Relaxed structures: AuInO2

In AuInO2, every In atom was replaced by Ga, Y or Tl. Each began in the structure of AuInO2, and the atoms and the lattice relaxed within its symmetry.

AuInO2 (P4mm), unstable to distortion according to a learned potential, relaxed in rev-vdW-DF2 (VASP):
{"group": "P4mm", "cell": {"a": 3.978, "c": 3.567}, "sites": [["Au", "1a", 0, 0, 0.3311], ["In", "1b", 0.5, 0.5, 0.7321], ["O", "2c", 0, 0.5, 0.9684]]}

AuGaO2 (P4mm), unstable to distortion according to a learned potential, relaxed in rev-vdW-DF2 (VASP):
{"group": "P4mm", "cell": {"a": 3.776, "c": 3.715}, "sites": [["Au", "1a", 0, 0, 0.3662], ["Ga", "1b", 0.5, 0.5, 0.8362], ["O", "2c", 0, 0.5, 0.8988]]}

AuYO2 (P4mm), held on the lattice of AuInO2, relaxed in rev-vdW-DF2 (VASP):
{"group": "P4mm", "cell": {"a": 3.978, "c": 3.567}, "sites": [["Au", "1a", 0, 0, 0.3454], ["O", "2c", 0, 0.5, 0.9792], ["Y", "1b", 0.5, 0.5, 0.6963]]}
